Relaxed structures: RuCoNi2Si8

Biaxial strain was applied to RuCoNi2Si8 in the (001) plane. Positive strain is tensile. The atoms and the rest of the lattice relaxed, so that the only stress is the imposed one.

RuCoNi2Si8 (P4mm), unstable to distortion according to a learned potential, relaxed in PBE (VASP):
{"group": "P4mm", "cell": {"a": 3.835, "c": 11.121}, "sites": [["Co", "1b", 0.5, 0.5, 0.7621], ["Ni", "1a", 0, 0, 0.0011], ["Ni", "1b", 0.5, 0.5, 0.2378], ["Ru", "1a", 0, 0, 0.4976], ["Si", "2c", 0, 0.5, 0.1206], ["Si", "2c", 0, 0.5, 0.3649], ["Si", "2c", 0, 0.5, 0.6394], ["Si", "2c", 0, 0.5, 0.8758]]}

RuCoNi2Si8 (P4mm), -1% biaxial strain in the (001) plane, relaxed in PBE (VASP):
{"group": "P4mm", "cell": {"a": 3.797, "c": 11.257}, "sites": [["Co", "1b", 0.5, 0.5, 0.7619], ["Ni", "1a", 0, 0, 0.0009], ["Ni", "1b", 0.5, 0.5, 0.2381], ["Ru", "1a", 0, 0, 0.4977], ["Si", "2c", 0, 0.5, 0.1204], ["Si", "2c", 0, 0.5, 0.3649], ["Si", "2c", 0, 0.5, 0.6398], ["Si", "2c", 0, 0.5, 0.8757]]}

RuCoNi2Si8 (P4mm), -0.5% biaxial strain in the (001) plane, relaxed in PBE (VASP):
{"group": "P4mm", "cell": {"a": 3.816, "c": 11.188}, "sites": [["Co", "1b", 0.5, 0.5, 0.762], ["Ni", "1a", 0, 0, 0.001], ["Ni", "1b", 0.5, 0.5, 0.2379], ["Ru", "1a", 0, 0, 0.4976], ["Si", "2c", 0, 0.5, 0.1205], ["Si", "2c", 0, 0.5, 0.3649], ["Si", "2c", 0, 0.5, 0.6396], ["Si", "2c", 0, 0.5, 0.8757]]}

RuCoNi2Si8 (P4mm), +0.5% biaxial strain in the (001) plane, relaxed in PBE (VASP):
{"group": "P4mm", "cell": {"a": 3.855, "c": 11.053}, "sites": [["Co", "1b", 0.5, 0.5, 0.7623], ["Ni", "1a", 0, 0, 0.0012], ["Ni", "1b", 0.5, 0.5, 0.2376], ["Ru", "1a", 0, 0, 0.4976], ["Si", "2c", 0, 0.5, 0.1207], ["Si", "2c", 0, 0.5, 0.365], ["Si", "2c", 0, 0.5, 0.6391], ["Si", "2c", 0, 0.5, 0.8759]]}

RuCoNi2Si8 (P4mm), +1% biaxial strain in the (001) plane, relaxed in PBE (VASP):
{"group": "P4mm", "cell": {"a": 3.874, "c": 10.985}, "sites": [["Co", "1b", 0.5, 0.5, 0.7625], ["Ni", "1a", 0, 0, 0.0012], ["Ni", "1b", 0.5, 0.5, 0.2375], ["Ru", "1a", 0, 0, 0.4976], ["Si", "2c", 0, 0.5, 0.1208], ["Si", "2c", 0, 0.5, 0.3652], ["Si", "2c", 0, 0.5, 0.6388], ["Si", "2c", 0, 0.5, 0.8759]]}

RuCoNi2Si8 (P4mm), +1% biaxial strain in the (001) plane, other dimensions held, relaxed in PBE (VASP):
{"group": "P4mm", "cell": {"a": 3.874, "c": 11.121}, "sites": [["Co", "1b", 0.5, 0.5, 0.7623], ["Ni", "1a", 0, 0, 0.001], ["Ni", "1b", 0.5, 0.5, 0.2377], ["Ru", "1a", 0, 0, 0.4975], ["Si", "2c", 0, 0.5, 0.1207], ["Si", "2c", 0, 0.5, 0.3653], ["Si", "2c", 0, 0.5, 0.6391], ["Si", "2c", 0, 0.5, 0.8756]]}
